Relaxed structures: LiErS2

Films of LiErS2 with (11-20) faces were cut to different thicknesses. Each has the bulk's composition, and bare surfaces. The in-plane lattice was held at the bulk's, and all atoms relaxed.

LiErS2 (R-3m), spin-polarized, relaxed in PBEsol (VASP) (doubtful: the run may have ended in a false, metastable or unconverged electronic or spin state):
{"group": "R-3m", "cell": {"a": 3.844, "c": 18.007}, "sites": [["Er", "3b", 0, 0, 0.5], ["Li", "3a", 0, 0, 0], ["S", "6c", 0, 0, 0.2505]]}

The (11-20) surface of LiErS2 (R-3m), 3.9 Å film, spin-polarized, relaxed in PBEsol (VASP):
8
Lattice="6.3738 0.0003 0 -2.3313 6.256 0 0 0 14.9274" pbc="T T F"
S 1.061 1.52 6.427
S 2.981 4.737 6.427
Er 3.187 0 6.807
Li -1.166 3.128 7.006
Li 0 0 7.922
Er 2.021 3.128 8.121
S 4.147 1.609 8.5
S -0.104 4.648 8.5
